Relaxed structures: TiZr3SSe7

Biaxial strain was applied to TiZr3SSe7 in the (0001) plane. Positive strain is tensile. The atoms and the rest of the lattice relaxed, so that the only stress is the imposed one.

TiZr3SSe7 (P3m1), relaxed in HSE06+D3 (VASP):
{"group": "P3m1", "cell": {"a": 3.706, "c": 24.893}, "sites": [["S", "1a", 0, 0, 0.4397], ["Se", "1a", 0, 0, 0.1849], ["Se", "1a", 0, 0, 0.6878], ["Se", "1a", 0, 0, 0.9426], ["Se", "1c", "2/3", "1/3", 0.0583], ["Se", "1c", "2/3", "1/3", 0.313], ["Se", "1c", "2/3", "1/3", 0.5606], ["Se", "1c", "2/3", "1/3", 0.816], ["Ti", "1b", "1/3", "2/3", 0.0005], ["Zr", "1b", "1/3", "2/3", 0.249], ["Zr", "1b", "1/3", "2/3", 0.4956], ["Zr", "1b", "1/3", "2/3", 0.7519]]}

TiZr3SSe7 (P3m1), +1.2% biaxial strain in the (0001) plane, relaxed in HSE06+D3 (VASP):
{"group": "P3m1", "cell": {"a": 3.751, "c": 24.781}, "sites": [["S", "1a", 0, 0, 0.4404], ["Se", "1a", 0, 0, 0.1854], ["Se", "1a", 0, 0, 0.6883], ["Se", "1a", 0, 0, 0.943], ["Se", "1c", "2/3", "1/3", 0.0578], ["Se", "1c", "2/3", "1/3", 0.3125], ["Se", "1c", "2/3", "1/3", 0.5602], ["Se", "1c", "2/3", "1/3", 0.8155], ["Ti", "1b", "1/3", "2/3", 0.0004], ["Zr", "1b", "1/3", "2/3", 0.2489], ["Zr", "1b", "1/3", "2/3", 0.4956], ["Zr", "1b", "1/3", "2/3", 0.7519]]}

TiZr3SSe7 (P3m1), +1.2% biaxial strain in the (0001) plane, relaxed in rVV10 (our DFT code):
{"group": "P3m1", "cell": {"a": 3.798, "c": 24.206}, "sites": [["S", "1a", 0, 0, 0.4377], ["Se", "1a", 0, 0, 0.1828], ["Se", "1a", 0, 0, 0.6854], ["Se", "1a", 0, 0, 0.9403], ["Se", "1c", "2/3", "1/3", 0.0608], ["Se", "1c", "2/3", "1/3", 0.3157], ["Se", "1c", "2/3", "1/3", 0.5625], ["Se", "1c", "2/3", "1/3", 0.8183], ["Ti", "1b", "1/3", "2/3", 0.0006], ["Zr", "1b", "1/3", "2/3", 0.2493], ["Zr", "1b", "1/3", "2/3", 0.4948], ["Zr", "1b", "1/3", "2/3", 0.7519]]}

TiZr3SSe7 (P3m1), +1.2% biaxial strain in the (0001) plane, relaxed in r2SCAN+D3(BJ) (our DFT code):
{"group": "P3m1", "cell": {"a": 3.761, "c": 24.201}, "sites": [["S", "1a", 0, 0, 0.4385], ["Se", "1a", 0, 0, 0.1838], ["Se", "1a", 0, 0, 0.6869], ["Se", "1a", 0, 0, 0.9416], ["Se", "1c", "2/3", "1/3", 0.0595], ["Se", "1c", "2/3", "1/3", 0.3142], ["Se", "1c", "2/3", "1/3", 0.5614], ["Se", "1c", "2/3", "1/3", 0.8173], ["Ti", "1b", "1/3", "2/3", 0.0005], ["Zr", "1b", "1/3", "2/3", 0.249], ["Zr", "1b", "1/3", "2/3", 0.4951], ["Zr", "1b", "1/3", "2/3", 0.7521]]}

TiZr3SSe7 (P3m1), +2.4% biaxial strain in the (0001) plane, relaxed in HSE06+D3 (VASP):
{"group": "P3m1", "cell": {"a": 3.795, "c": 24.667}, "sites": [["S", "1a", 0, 0, 0.441], ["Se", "1a", 0, 0, 0.1858], ["Se", "1a", 0, 0, 0.6889], ["Se", "1a", 0, 0, 0.9436], ["Se", "1c", "2/3", "1/3", 0.0573], ["Se", "1c", "2/3", "1/3", 0.3119], ["Se", "1c", "2/3", "1/3", 0.5596], ["Se", "1c", "2/3", "1/3", 0.8151], ["Ti", "1b", "1/3", "2/3", 0.0004], ["Zr", "1b", "1/3", "2/3", 0.2489], ["Zr", "1b", "1/3", "2/3", 0.4955], ["Zr", "1b", "1/3", "2/3", 0.752]]}

TiZr3SSe7 (P3m1), +2.4% biaxial strain in the (0001) plane, relaxed in rVV10 (our DFT code):
{"group": "P3m1", "cell": {"a": 3.843, "c": 24.038}, "sites": [["S", "1a", 0, 0, 0.4382], ["Se", "1a", 0, 0, 0.1831], ["Se", "1a", 0, 0, 0.6859], ["Se", "1a", 0, 0, 0.9407], ["Se", "1c", "2/3", "1/3", 0.0603], ["Se", "1c", "2/3", "1/3", 0.3152], ["Se", "1c", "2/3", "1/3", 0.5621], ["Se", "1c", "2/3", "1/3", 0.8181], ["Ti", "1b", "1/3", "2/3", 0.0005], ["Zr", "1b", "1/3", "2/3", 0.2492], ["Zr", "1b", "1/3", "2/3", 0.4947], ["Zr", "1b", "1/3", "2/3", 0.752]]}

TiZr3SSe7 (P3m1), +2.4% biaxial strain in the (0001) plane, relaxed in r2SCAN+D3(BJ) (our DFT code):
{"group": "P3m1", "cell": {"a": 3.806, "c": 24.056}, "sites": [["S", "1a", 0, 0, 0.4391], ["Se", "1a", 0, 0, 0.1841], ["Se", "1a", 0, 0, 0.6875], ["Se", "1a", 0, 0, 0.9421], ["Se", "1c", "2/3", "1/3", 0.059], ["Se", "1c", "2/3", "1/3", 0.3136], ["Se", "1c", "2/3", "1/3", 0.5609], ["Se", "1c", "2/3", "1/3", 0.817], ["Ti", "1b", "1/3", "2/3", 0.0005], ["Zr", "1b", "1/3", "2/3", 0.2489], ["Zr", "1b", "1/3", "2/3", 0.4951], ["Zr", "1b", "1/3", "2/3", 0.7522]]}

TiZr3SSe7 (P3m1), +3.6% biaxial strain in the (0001) plane, relaxed in HSE06+D3 (VASP):
{"group": "P3m1", "cell": {"a": 3.84, "c": 24.537}, "sites": [["S", "1a", 0, 0, 0.4416], ["Se", "1a", 0, 0, 0.1862], ["Se", "1a", 0, 0, 0.6895], ["Se", "1a", 0, 0, 0.9441], ["Se", "1c", "2/3", "1/3", 0.0568], ["Se", "1c", "2/3", "1/3", 0.3114], ["Se", "1c", "2/3", "1/3", 0.5591], ["Se", "1c", "2/3", "1/3", 0.8147], ["Ti", "1b", "1/3", "2/3", 0.0004], ["Zr", "1b", "1/3", "2/3", 0.2488], ["Zr", "1b", "1/3", "2/3", 0.4955], ["Zr", "1b", "1/3", "2/3", 0.752]]}

TiZr3SSe7 (P3m1), +3.6% biaxial strain in the (0001) plane, relaxed in rVV10 (our DFT code):
{"group": "P3m1", "cell": {"a": 3.888, "c": 23.862}, "sites": [["S", "1a", 0, 0, 0.4388], ["Se", "1a", 0, 0, 0.1833], ["Se", "1a", 0, 0, 0.6864], ["Se", "1a", 0, 0, 0.9412], ["Se", "1c", "2/3", "1/3", 0.0599], ["Se", "1c", "2/3", "1/3", 0.3147], ["Se", "1c", "2/3", "1/3", 0.5618], ["Se", "1c", "2/3", "1/3", 0.8179], ["Ti", "1b", "1/3", "2/3", 0.0005], ["Zr", "1b", "1/3", "2/3", 0.249], ["Zr", "1b", "1/3", "2/3", 0.4946], ["Zr", "1b", "1/3", "2/3", 0.7521]]}

TiZr3SSe7 (P3m1), +3.6% biaxial strain in the (0001) plane, relaxed in r2SCAN+D3(BJ) (our DFT code):
{"group": "P3m1", "cell": {"a": 3.851, "c": 23.902}, "sites": [["S", "1a", 0, 0, 0.4396], ["Se", "1a", 0, 0, 0.1845], ["Se", "1a", 0, 0, 0.688], ["Se", "1a", 0, 0, 0.9426], ["Se", "1c", "2/3", "1/3", 0.0585], ["Se", "1c", "2/3", "1/3", 0.3131], ["Se", "1c", "2/3", "1/3", 0.5605], ["Se", "1c", "2/3", "1/3", 0.8166], ["Ti", "1b", "1/3", "2/3", 0.0005], ["Zr", "1b", "1/3", "2/3", 0.2488], ["Zr", "1b", "1/3", "2/3", 0.495], ["Zr", "1b", "1/3", "2/3", 0.7523]]}

TiZr3SSe7 (P3m1), +3.6% biaxial strain in the (0001) plane, other dimensions held, relaxed in HSE06+D3 (VASP):
{"group": "P3m1", "cell": {"a": 3.84, "c": 24.897}, "sites": [["S", "1a", 0, 0, 0.4424], ["Se", "1a", 0, 0, 0.187], ["Se", "1a", 0, 0, 0.6904], ["Se", "1a", 0, 0, 0.9448], ["Se", "1c", "2/3", "1/3", 0.0561], ["Se", "1c", "2/3", "1/3", 0.3104], ["Se", "1c", "2/3", "1/3", 0.5583], ["Se", "1c", "2/3", "1/3", 0.8139], ["Ti", "1b", "1/3", "2/3", 0.0004], ["Zr", "1b", "1/3", "2/3", 0.2487], ["Zr", "1b", "1/3", "2/3", 0.4955], ["Zr", "1b", "1/3", "2/3", 0.7521]]}

TiZr3SSe7 (P3m1), +3.6% biaxial strain in the (0001) plane, other dimensions held, relaxed in rVV10 (our DFT code):
{"group": "P3m1", "cell": {"a": 3.888, "c": 24.379}, "sites": [["S", "1a", 0, 0, 0.44], ["Se", "1a", 0, 0, 0.1844], ["Se", "1a", 0, 0, 0.6875], ["Se", "1a", 0, 0, 0.9422], ["Se", "1c", "2/3", "1/3", 0.0589], ["Se", "1c", "2/3", "1/3", 0.3134], ["Se", "1c", "2/3", "1/3", 0.5607], ["Se", "1c", "2/3", "1/3", 0.8166], ["Ti", "1b", "1/3", "2/3", 0.0005], ["Zr", "1b", "1/3", "2/3", 0.2489], ["Zr", "1b", "1/3", "2/3", 0.4948], ["Zr", "1b", "1/3", "2/3", 0.752]]}

TiZr3SSe7 (P3m1), +3.6% biaxial strain in the (0001) plane, other dimensions held, relaxed in r2SCAN+D3(BJ) (our DFT code):
{"group": "P3m1", "cell": {"a": 3.851, "c": 24.34}, "sites": [["S", "1a", 0, 0, 0.4406], ["Se", "1a", 0, 0, 0.1854], ["Se", "1a", 0, 0, 0.689], ["Se", "1a", 0, 0, 0.9434], ["Se", "1c", "2/3", "1/3", 0.0576], ["Se", "1c", "2/3", "1/3", 0.312], ["Se", "1c", "2/3", "1/3", 0.5596], ["Se", "1c", "2/3", "1/3", 0.8157], ["Ti", "1b", "1/3", "2/3", 0.0005], ["Zr", "1b", "1/3", "2/3", 0.2487], ["Zr", "1b", "1/3", "2/3", 0.4951], ["Zr", "1b", "1/3", "2/3", 0.7523]]}
